Crystal record: LiMg2O4 (Imma)

This crystal was derived from LiMn2O4 (Imma; itself made from LiTi2O4 by substitution) by replacing Mn by Mg.

Method
The geometry is from PBEsol (420 eV cutoff) under symmetry constraints.

Computing times, on virtual CPUs of a shared Intel Xeon (Granite Rapids) server
Method | k-points | One run
PBEsol | 8×8×8 | 1.9 min on 1 CPU
r2SCAN | 8×8×8 | 68 s on 1 CPU
HSE03 | 4×4×4 | 4.7 min on 2 CPUs
One run is the wall time to compute the 14-atom cell from scratch, at fixed geometry with those k-points, plus any analysis of its bands, orbitals and charges, which differs between methods.

A machine-learned potential finds that this structure, once disturbed, distorts and gains at least 131 meV per atom. The density of states is a broadened average over interpolated bands, and can be 20% or more from the value at the Fermi level itself. The orbitals' densities at the program's own Fermi level add up to more than the PBEsol density of states. Two such values in three are over 10% too low, and some by half. A review of the runs doubts the density of states, as the average over energy may be centred away from the program's own Fermi level.

Properties
Formation energy (eV/atom): PBEsol gives −1.575
Volume per atom (Å³): PBEsol gives 10.52
Density of states within 0.4 eV of E_F (states/eV per atom): PBEsol gives 0.63

It has no band gap in PBEsol, and the states at the Fermi level are mainly O p. The machine-learned potential PET-OMat-S has no result, as it relaxes the crystal to another structure.

Structure
The crystal is orthorhombic (Imma). Its primitive cell in extended XYZ format, in Å:
14
Lattice="-2.8556 3.2405 3.9783 2.8556 -3.2405 3.9783 2.8556 3.2405 -3.9783" pbc="T T T"
Li 2.856 0 0
Li 0 0 3.978
O 0 0.26 6.617
O 2.856 -0.26 2.639
O 0.73 1.62 4.009
O 2.856 2.98 -2.639
O 3.586 1.62 -0.031
O 0 3.501 1.339
O -0.73 1.62 4.009
O 2.125 1.62 -0.031
Mg 0 1.62 0.583
Mg 2.856 1.62 3.395
Mg 1.428 -1.62 1.989
Mg 1.428 1.62 -1.989